Relaxed structures: MgTi2P2O10

One point defect at a time was put into MgTi2P2O10: P vacancy; Ti interstitial. The perfect cell has 30 atoms. Its lattice was held, and the atoms relaxed.

MgTi2P2O10 (P21/c), relaxed in PBEsol (VASP):
{"group": "P2_1/c", "cell": {"a": 7.358, "b": 7.424, "c": 7.306, "beta": 119.35}, "sites": [["Mg", "2a", 0, 0, 0], ["O", "4e", 0.0596, 0.7474, 0.4129], ["O", "4e", 0.2138, 0.0042, 0.3126], ["O", "4e", 0.2303, 0.1633, 0.0023], ["O", "4e", 0.2582, 0.5074, 0.1778], ["O", "4e", 0.4446, 0.7322, 0.0732], ["P", "4e", 0.2443, 0.621, 0.9949], ["Ti", "4e", 0.2658, 0.2236, 0.7912]]}

A neutral P vacancy in MgTi2P2O10 (P21/c), 30-atom cell, spin-polarized, relaxed in PBEsol (VASP):
29
Lattice="-3.6171 0 6.348 7.3576 0 0.0417 0 7.4243 0" pbc="T T T"
Mg 0.02 7.307 0.025
O 1.612 1.25 0.125
O 0.252 1.863 0.104
P 1.844 4.599 0.069
O 2.987 5.556 0.465
O 5.29 3.959 0.588
O 1.471 3.816 1.339
Ti 4.64 5.877 1.286
Ti 0.921 2.096 1.909
O 0.287 0.027 1.995
O 4.3 0.102 2.092
O -1.118 5.446 2.538
O 2.419 1.584 2.868
P -0.129 6.498 3.135
O -0.226 2.529 3.191
O 3.767 4.802 3.212
P 3.726 0.901 3.278
Mg -1.883 3.731 3.334
O 1.114 5.722 3.653
O 4.682 1.954 3.774
O -0.804 7.274 4.253
O 3.403 7.302 4.406
Ti 2.754 5.436 4.513
Ti -0.69 1.685 4.975
O -1.317 3.672 5.276
O 2.208 3.868 5.744
O 0.696 1.574 5.825
O -2.951 5.448 5.901
O 2.001 6.379 6.303

A neutral Ti interstitial in MgTi2P2O10 (P21/c), 30-atom cell, spin-polarized, relaxed in PBEsol (VASP):
{"group": "P-1", "cell": {"a": 7.306, "b": 7.358, "c": 7.424, "alpha": 90.0, "beta": 90.0, "gamma": 119.35}, "sites": [["Mg", "1a", 0, 0, 0], ["Mg", "1f", 0.5, 0, 0.5], ["O", "2i", 0.0025, 0.2293, 0.1656], ["O", "2i", 0.0521, 0.4406, 0.7401], ["O", "2i", 0.0875, 0.9396, 0.2444], ["O", "2i", 0.1861, 0.2765, 0.5204], ["O", "2i", 0.1873, 0.7971, 0.5049], ["O", "2i", 0.3132, 0.2115, 0.9957], ["O", "2i", 0.3139, 0.7181, 0.0062], ["O", "2i", 0.431, 0.0494, 0.7553], ["O", "2i", 0.4364, 0.5708, 0.2499], ["O", "2i", 0.4811, 0.7339, 0.6352], ["P", "2i", 0.0096, 0.7528, 0.3718], ["P", "2i", 0.4988, 0.2402, 0.8776], ["Ti", "1h", 0.5, 0.5, 0.5], ["Ti", "2i", 0.2151, 0.7337, 0.7715], ["Ti", "2i", 0.2668, 0.2569, 0.2613]]}
